Relaxed structures: Ga2O3

The crystal structure of Ga2O3 was changed from C2/m to R-3c or Cmcm. The composition was held, and the atoms and the lattice relaxed within each structure's symmetry.

Ga2O3 (Cmcm), unstable to distortion according to a learned potential, relaxed in PBEsol (VASP):
{"group": "Cmcm", "cell": {"a": 2.794, "b": 9.288, "c": 7.146}, "sites": [["Ga", "4a", 0, 0, 0], ["Ga", "4c", 0, 0.2487, 0.25], ["O", "4c", 0, 0.1051, 0.75], ["O", "8f", 0, 0.3617, 0.574]]}
